Relaxed structures: Sc3AlN4

In Sc3AlN4, one N atom in 16 (next to 1 Al and 5 Sc) was replaced by C, O or S. All runs used one cell of 32 atoms, in which the atoms and the lattice relaxed.

Sc3AlN4 (I4/mmm), relaxed in PBE (VASP):
{"group": "I4/mmm", "cell": {"a": 4.456, "c": 8.773}, "sites": [["Al", "2b", 0, 0, 0.5], ["N", "4c", 0, 0.5, 0], ["N", "4e", 0, 0, 0.2608], ["Sc", "2a", 0, 0, 0], ["Sc", "4d", 0, 0.5, 0.25]]}

C substituting for N (next to 1 Al and 5 Sc) in Sc3AlN4 (I4/mmm), 1 in 16, spin-polarized, relaxed in PBE (VASP):
32
Lattice="4.4765 -4.4765 0 -4.4774 -4.4774 -0.0022 -4.4791 -0.0026 -8.7827" pbc="T T T"
N -2.235 -6.711 -6.691
N -2.236 -2.236 -6.689
Sc -4.484 -6.697 -6.599
Sc -6.697 -4.484 -6.599
Sc -2.258 -4.483 -6.593
Sc -4.483 -2.258 -6.593
N -4.488 -4.488 -6.521
C -0.005 -4.482 -6.492
Sc -2.224 -6.7 -4.397
N -2.343 -4.48 -4.39
N 2.219 -4.477 -4.387
Al -4.439 -4.439 -4.371
Al 0.092 -4.385 -4.388
N -4.48 -2.344 -4.39
N -0.001 -2.257 -4.387
Sc -2.244 -2.244 -4.396
N -4.486 -4.487 -2.28
N -0.004 -4.48 -2.328
Sc -0.005 -6.717 -2.209
Sc -2.24 -4.482 -2.209
Sc 2.246 -4.482 -2.201
Sc -0.005 -2.231 -2.201
N -2.231 -6.708 -2.111
N -2.234 -2.234 -2.111
N 0.061 -6.703 -0.018
Sc -0.006 -4.482 -0.029
N -2.227 -4.415 -0.018
N 2.227 -4.414 -0.015
Al -2.306 -2.306 -0.013
Al 2.172 -2.305 -0.012
N 0.062 -2.25 -0.015
Sc -0.006 -0.006 -0.013

O substituting for N (next to 1 Al and 5 Sc) in Sc3AlN4 (I4/mmm), 1 in 16, relaxed in PBE (VASP):
{"group": "I4mm", "cell": {"a": 6.283, "c": 17.585}, "sites": [["Al", "2a", 0, 0, 0.2494], ["Al", "2a", 0, 0, 0.7432], ["Al", "4b", 0, 0.5, 0.0006], ["N", "2a", 0, 0, 0.1319], ["N", "2a", 0, 0, 0.368], ["N", "2a", 0, 0, 0.6288], ["N", "4b", 0, 0.5, 0.1194], ["N", "4b", 0, 0.5, 0.3809], ["N", "8c", 0.2453, 0.2453, 0.7506], ["N", "8c", 0.249, 0.249, 0.9996], ["O", "2a", 0, 0, 0.8713], ["Sc", "2a", 0, 0, 0.0032], ["Sc", "2a", 0, 0, 0.5012], ["Sc", "4b", 0, 0.5, 0.2499], ["Sc", "8c", 0.2475, 0.2475, 0.3753], ["Sc", "8c", 0.2499, 0.2499, 0.6249]]}

S substituting for N (next to 1 Al and 5 Sc) in Sc3AlN4 (I4/mmm), 1 in 16, relaxed in PBE (VASP):
32
Lattice="4.5387 -4.5371 0.0013 -4.5469 -4.5454 -0.025 -4.5685 -0.0274 -8.8287" pbc="T T T"
N -2.308 -6.857 -6.759
Sc -4.593 -6.727 -6.67
Sc -6.73 -4.571 -6.671
Sc -2.457 -4.574 -6.672
Sc -4.585 -2.456 -6.671
N -2.3 -2.309 -6.742
N -4.601 -4.594 -6.599
S -0.064 -4.6 -6.43
Sc -2.241 -6.768 -4.44
N -2.476 -4.574 -4.429
N 2.203 -4.556 -4.392
N -4.572 -2.468 -4.428
Sc -2.317 -2.308 -4.429
N -0.015 -2.332 -4.393
Al -4.49 -4.486 -4.335
Al 0.249 -4.288 -4.173
N -4.573 -4.563 -2.298
N -0.008 -4.537 -2.299
Sc -0.024 -6.815 -2.246
Sc -2.28 -4.543 -2.246
Sc 2.291 -4.544 -2.19
Sc -0.02 -2.246 -2.192
N -2.266 -6.813 -2.132
N -2.278 -2.291 -2.126
Sc -4.561 -4.536 -0.149
Sc -0.018 -4.543 -0.1
N 0.062 -6.824 -0.036
Al -2.385 -6.691 -0.045
Al 2.132 -6.731 -0.031
N 2.255 -4.659 -0.02
N -2.282 -4.621 -0.038
N 0.102 -2.289 -0.019
